Relaxed structures: CdHg2MgTe4

In CdHg2MgTe4, every Cd atom was replaced by Be, Sn or Pb. Each began in the structure of CdHg2MgTe4, and the atoms and the lattice relaxed within its symmetry.

CdHg2MgTe4 (I-4), relaxed in HSE06 (our DFT code):
{"group": "I-4", "cell": {"a": 6.533, "c": 13.096}, "sites": [["Cd", "2b", 0, 0, 0.5], ["Hg", "2a", 0, 0, 0], ["Hg", "2c", 0, 0.5, 0.25], ["Mg", "2d", 0, 0.5, 0.75], ["Te", "8g", 0.2471, 0.2527, 0.6262]]}

CdHg2MgTe4 (I-4), relaxed in LDA (SIESTA):
{"group": "I-4", "cell": {"a": 6.382, "c": 12.744}, "sites": [["Cd", "2b", 0, 0, 0.5], ["Hg", "2a", 0, 0, 0], ["Hg", "2c", 0, 0.5, 0.25], ["Mg", "2d", 0, 0.5, 0.75], ["Te", "8g", 0.2492, 0.2504, 0.6253]]}

BeHg2MgTe4 (I-4), relaxed in PBEsol (our DFT code):
{"group": "I-4", "cell": {"a": 6.236, "c": 12.548}, "sites": [["Be", "2b", 0, 0, 0.5], ["Hg", "2a", 0, 0, 0], ["Hg", "2c", 0, 0.5, 0.25], ["Mg", "2d", 0, 0.5, 0.75], ["Te", "8g", 0.2207, 0.226, 0.615]]}

BeHg2MgTe4 (I-4), relaxed in r2SCAN (our DFT code):
{"group": "I-4", "cell": {"a": 6.299, "c": 12.61}, "sites": [["Be", "2b", 0, 0, 0.5], ["Hg", "2a", 0, 0, 0], ["Hg", "2c", 0, 0.5, 0.25], ["Mg", "2d", 0, 0.5, 0.75], ["Te", "8g", 0.2196, 0.2272, 0.6156]]}

SnHg2MgTe4 (I-4), relaxed in PBEsol (our DFT code):
{"group": "I-4", "cell": {"a": 6.656, "c": 13.259}, "sites": [["Hg", "2a", 0, 0, 0], ["Hg", "2c", 0, 0.5, 0.25], ["Mg", "2d", 0, 0.5, 0.75], ["Sn", "2b", 0, 0, 0.5], ["Te", "8g", 0.2331, 0.763, 0.8672]]}

SnHg2MgTe4 (I-4), relaxed in r2SCAN (our DFT code):
{"group": "I-4", "cell": {"a": 6.709, "c": 13.386}, "sites": [["Hg", "2a", 0, 0, 0], ["Hg", "2c", 0, 0.5, 0.25], ["Mg", "2d", 0, 0.5, 0.75], ["Sn", "2b", 0, 0, 0.5], ["Te", "8g", 0.2317, 0.7616, 0.8668]]}

PbHg2MgTe4 (I-4), relaxed in r2SCAN (our DFT code):
{"group": "I-4", "cell": {"a": 6.735, "c": 13.404}, "sites": [["Hg", "2a", 0, 0, 0], ["Hg", "2c", 0, 0.5, 0.25], ["Mg", "2d", 0, 0.5, 0.75], ["Pb", "2b", 0, 0, 0.5], ["Te", "8g", 0.2284, 0.7648, 0.8652]]}

PbHg2MgTe4 (I-4), relaxed in LDA (SIESTA):
{"group": "I-4", "cell": {"a": 6.603, "c": 12.966}, "sites": [["Hg", "2a", 0, 0, 0], ["Hg", "2c", 0, 0.5, 0.25], ["Mg", "2d", 0, 0.5, 0.75], ["Pb", "2b", 0, 0, 0.5], ["Te", "8g", 0.2292, 0.7689, 0.8652]]}

PbHg2MgTe4 (I-4), held on the lattice of CdHg2MgTe4, relaxed in HSE06 (our DFT code):
{"group": "I-4", "cell": {"a": 6.533, "c": 13.096}, "sites": [["Hg", "2a", 0, 0, 0], ["Hg", "2c", 0, 0.5, 0.25], ["Mg", "2d", 0, 0.5, 0.75], ["Pb", "2b", 0, 0, 0.5], ["Te", "8g", 0.2274, 0.7649, 0.8646]]}

PbHg2MgTe4 (I-4), held on the lattice of CdHg2MgTe4, relaxed in PBEsol (our DFT code):
{"group": "I-4", "cell": {"a": 6.48, "c": 12.999}, "sites": [["Hg", "2a", 0, 0, 0], ["Hg", "2c", 0, 0.5, 0.25], ["Mg", "2d", 0, 0.5, 0.75], ["Pb", "2b", 0, 0, 0.5], ["Te", "8g", 0.2282, 0.7653, 0.8649]]}

PbHg2MgTe4 (I-4), held on the lattice of CdHg2MgTe4, relaxed in r2SCAN (our DFT code):
{"group": "I-4", "cell": {"a": 6.535, "c": 13.109}, "sites": [["Hg", "2a", 0, 0, 0], ["Hg", "2c", 0, 0.5, 0.25], ["Mg", "2d", 0, 0.5, 0.75], ["Pb", "2b", 0, 0, 0.5], ["Te", "8g", 0.2272, 0.7643, 0.8646]]}
